Relaxed structures: Al2InGaTeSe3

In a sheet of Al2InGaTeSe3, one Al atom in 8 (next to 1 Ga and 3 Se) was replaced by Sn or Pb. All runs used one cell of 32 atoms, in which the atoms and the in-plane lattice relaxed.

A sheet of Al2InGaTeSe3, relaxed in LDA:
32
Lattice="-6.652 7.6651 0 -6.652 -7.6651 0 0 0 18.1533" pbc="T T F"
Te -9.942 -1.916 6.512
Te -3.29 -1.916 6.512
Te -9.942 1.916 6.512
Te -3.29 1.916 6.512
Se -6.466 -3.833 6.598
Se -13.118 0 6.598
Se -6.466 0 6.598
Se -6.466 3.833 6.598
Al -7.573 -5.749 7.587
Al -7.573 -1.916 7.587
Al -7.573 1.916 7.587
Al -7.573 5.749 7.587
Ga -4.374 -3.833 7.958
Ga -11.026 0 7.958
Ga -4.374 0 7.958
Ga -4.374 3.833 7.958
In -7.548 -5.749 10.2
In -7.548 -1.916 10.2
In -7.548 1.916 10.2
In -7.548 5.749 10.2
Al -4.371 -3.833 10.448
Al -11.023 0 10.448
Al -4.371 0 10.448
Al -4.371 3.833 10.448
Se -9.9 -1.916 11.434
Se -3.248 -1.916 11.434
Se -9.9 1.916 11.434
Se -3.248 1.916 11.434
Se -6.461 -3.833 11.621
Se -13.113 0 11.621
Se -6.461 0 11.621
Se -6.461 3.833 11.621

Sn substituting for Al (next to 1 Ga and 3 Se) in a sheet of Al2InGaTeSe3, 1 in 8, relaxed in LDA:
32
Lattice="-6.6642 7.7473 0 -6.6642 -7.7473 0 0 0 18.1533" pbc="T T F"
Te -9.957 -2 6.472
Te -3.339 -1.942 6.524
Se 0 0 6.452
Te -3.339 1.942 6.524
Te -9.957 2 6.472
Se -6.514 -3.865 6.644
Se -6.528 0 6.629
Se -6.514 3.865 6.644
Al -7.625 -5.814 7.575
Al -7.619 -1.925 7.624
Al -7.619 1.925 7.624
Al -7.625 5.814 7.575
Ga -11.163 0 7.66
Ga -4.404 -3.869 7.979
Ga -4.411 0 7.96
Ga -4.404 3.869 7.979
In -7.526 -5.833 10.192
In -7.566 -1.964 10.239
In -7.566 1.964 10.239
In -7.526 5.833 10.192
Sn -10.787 0 10.337
Al -4.383 0 10.448
Al -4.339 -3.819 10.473
Al -4.339 3.819 10.473
Se -3.23 -1.891 11.425
Se -3.23 1.891 11.425
Se -6.446 -3.896 11.607
Se -9.826 -2.168 11.604
Se -13.085 0 11.612
Se -6.487 0 11.616
Se -9.826 2.168 11.604
Se -6.446 3.896 11.607

Pb substituting for Al (next to 1 Ga and 3 Se) in a sheet of Al2InGaTeSe3, 1 in 8, relaxed in LDA:
32
Lattice="-6.691 7.7578 0 -6.691 -7.7578 0 0 0 18.1533" pbc="T T F"
Te -9.96 -2.03 6.424
Te -9.96 2.03 6.424
Te -3.334 -1.945 6.53
Se -13.357 0 6.46
Te -3.334 1.945 6.53
Se -6.519 -3.884 6.649
Se -6.542 0 6.621
Se -6.519 3.884 6.649
Al -7.643 -5.826 7.592
Al -7.63 -1.937 7.611
Ga -11.154 0 7.583
Al -7.63 1.937 7.611
Al -7.643 5.826 7.592
Ga -4.397 -3.889 7.975
Ga -4.423 0 7.955
Ga -4.397 3.889 7.975
In -7.6 -5.856 10.214
In -7.596 -1.987 10.23
In -7.596 1.987 10.23
In -7.6 5.856 10.214
Pb -10.943 0 10.4
Al -4.425 0 10.44
Al -4.344 -3.845 10.471
Al -4.344 3.845 10.471
Se -3.283 -1.895 11.416
Se -3.283 1.895 11.416
Se -6.462 -3.916 11.584
Se -9.809 -2.222 11.636
Se -6.533 0 11.591
Se -9.809 2.222 11.636
Se -6.462 3.916 11.584
Se -13.336 0 11.721
